Relaxed structures: Si2CGe

The amount of P in Si2CGe was varied, by putting it in place of one Si atom (next to 4 Ge) in cells of 32 and 16 atoms. In each cell the atoms and the lattice relaxed.

P substituting for Si (next to 4 Ge) in Si2CGe (Pmm2), 6.25% P, relaxed in PBEsol (GPAW):
32
Lattice="6.8219 0 0 0 7.0942 0 -3.411 0 9.8669" pbc="T T T"
Ge -0.016 0 0.206
Ge 3.427 0 0.206
C 0 3.547 0.355
C 3.411 3.547 0.355
Si 0.011 2.013 1.485
Si 3.4 2.013 1.485
Si 0.011 5.082 1.485
Si 3.4 5.082 1.485
C 1.705 1.942 2.487
C 5.116 1.921 2.467
C 1.705 5.152 2.487
C 5.116 5.173 2.467
Si 1.705 0 3.202
Si 5.116 0 3.216
Si 1.705 3.547 3.615
Si 5.116 3.547 3.6
C -0.015 3.547 4.642
C 3.426 3.547 4.642
Ge 0.005 0 4.786
Ge 3.406 0 4.786
Si 0.005 2.084 5.858
Si 3.406 2.084 5.858
Si 0.005 5.01 5.858
Si 3.406 5.01 5.858
Ge -1.705 2.029 7.443
Ge 1.705 2.032 7.429
Ge -1.705 5.065 7.443
Ge 1.705 5.063 7.429
P -1.705 0 8.531
Si 1.705 0 8.481
Si 1.705 3.547 9.235
Si -1.705 3.547 9.252

P substituting for Si (next to 4 Ge) in Si2CGe (Pmm2), 12.5% P, relaxed in PBEsol (GPAW):
16
Lattice="3.384 0 0 0 -7.0984 0 0 0 -9.8907" pbc="T T T"
Ge 0 0 -9.678
C 0 -3.549 -9.531
Si 0 -5.076 -8.396
Si 0 -2.023 -8.396
C 1.692 -5.157 -7.407
C 1.692 -1.941 -7.407
Si 1.692 0 -6.707
Si 1.692 -3.549 -6.272
C 0 -3.549 -5.226
Ge 0 0 -5.097
Si 0 -5.02 -4.021
Si 0 -2.078 -4.021
Ge 1.692 -5.046 -2.431
Ge 1.692 -2.053 -2.431
P 1.692 0 -1.384
Si 1.692 -3.549 -0.612
